Relaxed structures: InGa2Al2As5

Films of InGa2Al2As5 with (11-20) faces were cut to different thicknesses. Each has the bulk's composition, and bare surfaces. Indices refer to the conventional cell of the ordered crystal (R3m). The in-plane lattice was held at the bulk's, and all atoms relaxed.

InGa2Al2As5 (R3m), relaxed in PBEsol (GPAW):
{"group": "R3m", "cell": {"a": 4.076, "c": 49.989}, "sites": [["Al", "3a", 0, 0, 0.2007], ["Al", "3a", 0, 0, 0.5992], ["As", "3a", 0, 0, 0.0468], ["As", "3a", 0, 0, 0.2501], ["As", "3a", 0, 0, 0.4529], ["As", "3a", 0, 0, 0.6484], ["As", "3a", 0, 0, 0.8517], ["Ga", "3a", 0, 0, 0.8023], ["Ga", "3a", 0, 0, 0.9978], ["In", "3a", 0, 0, 0.4004]]}
